Relaxed structures: Mg2Zn3O5

Hydrostatic pressure was applied to Mg2Zn3O5. The atoms and the lattice relaxed at each pressure.

Mg2Zn3O5 (R-3m), relaxed in LDA (SIESTA):
{"group": "R-3m", "cell": {"a": 2.968, "c": 36.226}, "sites": [["Mg", "6c", 0, 0, 0.2], ["O", "3b", 0, 0, 0.5], ["O", "6c", 0, 0, 0.1009], ["O", "6c", 0, 0, 0.2998], ["Zn", "3a", 0, 0, 0], ["Zn", "6c", 0, 0, 0.4003]]}

Mg2Zn3O5 (R-3m), at 3 GPa, relaxed in PBE (VASP):
{"group": "R-3m", "cell": {"a": 3.025, "c": 37.038}, "sites": [["Mg", "6c", 0, 0, 0.1994], ["O", "3b", 0, 0, 0.5], ["O", "6c", 0, 0, 0.102], ["O", "6c", 0, 0, 0.2995], ["Zn", "3a", 0, 0, 0], ["Zn", "6c", 0, 0, 0.401]]}

Mg2Zn3O5 (R-3m), at 3 GPa, relaxed in LDA (SIESTA):
{"group": "R-3m", "cell": {"a": 2.954, "c": 36.055}, "sites": [["Mg", "6c", 0, 0, 0.1999], ["O", "3b", 0, 0, 0.5], ["O", "6c", 0, 0, 0.101], ["O", "6c", 0, 0, 0.2998], ["Zn", "3a", 0, 0, 0], ["Zn", "6c", 0, 0, 0.4004]]}

Mg2Zn3O5 (R-3m), at 6 GPa, relaxed in PBE (VASP):
{"group": "R-3m", "cell": {"a": 3.008, "c": 36.836}, "sites": [["Mg", "6c", 0, 0, 0.1994], ["O", "3b", 0, 0, 0.5], ["O", "6c", 0, 0, 0.1021], ["O", "6c", 0, 0, 0.2994], ["Zn", "3a", 0, 0, 0], ["Zn", "6c", 0, 0, 0.4011]]}

Mg2Zn3O5 (R-3m), at 6 GPa, relaxed in LDA (SIESTA):
{"group": "R-3m", "cell": {"a": 2.94, "c": 35.892}, "sites": [["Mg", "6c", 0, 0, 0.1999], ["O", "3b", 0, 0, 0.5], ["O", "6c", 0, 0, 0.1011], ["O", "6c", 0, 0, 0.2998], ["Zn", "3a", 0, 0, 0], ["Zn", "6c", 0, 0, 0.4005]]}

Mg2Zn3O5 (R-3m), at 9 GPa, relaxed in PBE (VASP):
{"group": "R-3m", "cell": {"a": 2.992, "c": 36.649}, "sites": [["Mg", "6c", 0, 0, 0.1994], ["O", "3b", 0, 0, 0.5], ["O", "6c", 0, 0, 0.1021], ["O", "6c", 0, 0, 0.2994], ["Zn", "3a", 0, 0, 0], ["Zn", "6c", 0, 0, 0.4011]]}

Mg2Zn3O5 (R-3m), at 9 GPa, relaxed in LDA (SIESTA):
{"group": "R-3m", "cell": {"a": 2.927, "c": 35.742}, "sites": [["Mg", "6c", 0, 0, 0.1998], ["O", "3b", 0, 0, 0.5], ["O", "6c", 0, 0, 0.1012], ["O", "6c", 0, 0, 0.2997], ["Zn", "3a", 0, 0, 0], ["Zn", "6c", 0, 0, 0.4005]]}
